Crystal record: LiCuF2 (P4/mmm)

This crystal was built from LiAgF2 (P4/mmm; itself made from LiF by substitution) by replacing Ag by Cu.

Structure relaxed by PBE in the program Quantum ESPRESSO. Also run on that structure: PBEsol+U (VASP; U = 5.2 eV on Cu d). Relaxed separately: the machine-learned potential SevenNet-0.

Computing times, on virtual CPUs of a shared server
Method | k-points | One run
PBE (Quantum ESPRESSO) | 11×11×8 | 1.8 min on 1 CPU
PBEsol+U (VASP) | 11×11×8 | not given
SevenNet-0 | n/a | under 1 s on 1 CPU
One run is the wall time to compute the 4-atom cell from scratch, at fixed geometry with those k-points, plus any analysis of its bands, orbitals and charges, which differs between methods.

A machine-learned potential finds that this structure, once disturbed, distorts and gains at least 73 meV per atom. The density of states is a broadened average over interpolated bands, and can be 20% or more from the value at the Fermi level itself. The orbitals' densities at the program's own Fermi level add up to more than the PBE density of states. Two such values in three are over 10% too low, and some by half. The Fermi velocity is from interpolated bands, which at times puts it 10 to 20% too low.

Property | Method and value
Band gap (eV) | PBE gives 0.00, PBEsol+U gives 0.38
Formation energy (eV/atom) | PBE gives −1.777, SevenNet-0 gives −1.867
Volume per atom (Å³) | PBE gives 11.08, SevenNet-0 gives 10.37
Bulk modulus (GPa) | SevenNet-0 gives 73
Density of states at E_F (states/eV per atom) | PBE gives 0.17
Highest phonon at Γ (cm⁻¹) | SevenNet-0 gives 285
Mean Fermi velocity (10⁵ m/s) | PBE gives 2.0

It has no band gap in PBE, and the states at the Fermi level are mainly Cu d.

At 0 K, local-orbital PBEsol in the program SIESTA finds it unstable, with imaginary vibration at the zone centre (down to 80i cm⁻¹).

data_LiCuF2
_symmetry_space_group_name_H-M 'P4/mmm'
_symmetry_Int_Tables_number 123
_cell_length_a 3.279
_cell_length_b 3.279
_cell_length_c 4.12
_cell_angle_alpha 90
_cell_angle_beta 90
_cell_angle_gamma 90
loop_
_atom_site_label
_atom_site_fract_x
_atom_site_fract_y
_atom_site_fract_z
Li1 0.5 0.5 0.5
F1 0 0 0.5
F2 0.5 0.5 0
Cu1 0 0 0